Relaxed structures: HfZr3O8

One point defect at a time was put into HfZr3O8: Hf vacancy; Zr-on-Hf antisite. The perfect cell has 48 atoms. Its lattice was held, and the atoms relaxed.

A neutral Hf vacancy in HfZr3O8 (I-42m), 48-atom cell, spin-polarized, relaxed in r2SCAN (VASP):
{"group": "I-4m2", "cell": {"a": 7.185, "c": 20.853}, "sites": [["Hf", "2a", 0, 0, 0], ["Hf", "2c", 0, 0.5, 0.25], ["Hf", "2d", 0, 0.5, 0.75], ["O", "8i", 0, 0.233, 0.9484], ["O", "8i", 0, 0.2468, 0.4469], ["O", "8i", 0, 0.2493, 0.8239], ["O", "8i", 0, 0.2502, 0.325], ["O", "8i", 0, 0.2514, 0.7004], ["O", "8i", 0, 0.2517, 0.2006], ["O", "8i", 0, 0.2771, 0.0743], ["O", "8i", 0, 0.2817, 0.5771], ["Zr", "4e", 0, 0, 0.2495], ["Zr", "4f", 0, 0.5, 0.5059], ["Zr", "16j", 0.2472, 0.2505, 0.6252]]}

A neutral Hf vacancy in HfZr3O8 (I-42m), 48-atom cell, spin-polarized, relaxed in PBEsol (Quantum ESPRESSO):
{"group": "I-4m2", "cell": {"a": 7.159, "c": 20.668}, "sites": [["Hf", "2a", 0, 0, 0], ["Hf", "2c", 0, 0.5, 0.25], ["Hf", "2d", 0, 0.5, 0.75], ["O", "8i", 0, 0.2372, 0.9475], ["O", "8i", 0, 0.2456, 0.6986], ["O", "8i", 0, 0.2469, 0.1987], ["O", "8i", 0, 0.2538, 0.4439], ["O", "8i", 0, 0.2579, 0.8228], ["O", "8i", 0, 0.2583, 0.323], ["O", "8i", 0, 0.2657, 0.0732], ["O", "8i", 0, 0.275, 0.5748], ["Zr", "4e", 0, 0, 0.2487], ["Zr", "4f", 0, 0.5, 0.5038], ["Zr", "16j", 0.2461, 0.2489, 0.6249]]}

A neutral Zr-on-Hf antisite in HfZr3O8 (I-42m), 48-atom cell, relaxed in r2SCAN (VASP):
{"group": "I-4m2", "cell": {"a": 7.185, "c": 20.853}, "sites": [["Hf", "2a", 0, 0, 0], ["Hf", "2c", 0, 0.5, 0.25], ["Hf", "2d", 0, 0.5, 0.75], ["O", "8i", 0, 0.2475, 0.3251], ["O", "8i", 0, 0.2476, 0.8252], ["O", "8i", 0, 0.2478, 0.9509], ["O", "8i", 0, 0.249, 0.0753], ["O", "8i", 0, 0.2498, 0.4503], ["O", "8i", 0, 0.2517, 0.5755], ["O", "8i", 0, 0.2533, 0.7009], ["O", "8i", 0, 0.2534, 0.2008], ["Zr", "2b", 0, 0, 0.5], ["Zr", "4e", 0, 0, 0.2501], ["Zr", "4f", 0, 0.5, 0.5003], ["Zr", "16j", 0.2496, 0.2498, 0.1251]]}

A neutral Zr-on-Hf antisite in HfZr3O8 (I-42m), 48-atom cell, relaxed in PBEsol (Quantum ESPRESSO):
{"group": "I-4m2", "cell": {"a": 7.159, "c": 20.668}, "sites": [["Hf", "2a", 0, 0, 0], ["Hf", "2c", 0, 0.5, 0.25], ["Hf", "2d", 0, 0.5, 0.75], ["O", "8i", 0, 0.2474, 0.0743], ["O", "8i", 0, 0.2493, 0.5745], ["O", "8i", 0, 0.2498, 0.9496], ["O", "8i", 0, 0.2501, 0.6997], ["O", "8i", 0, 0.2501, 0.1996], ["O", "8i", 0, 0.2506, 0.4494], ["O", "8i", 0, 0.252, 0.3243], ["O", "8i", 0, 0.252, 0.8243], ["Zr", "2b", 0, 0, 0.5], ["Zr", "4e", 0, 0, 0.25], ["Zr", "4f", 0, 0.5, 0.5003], ["Zr", "16j", 0.2498, 0.2498, 0.1251]]}
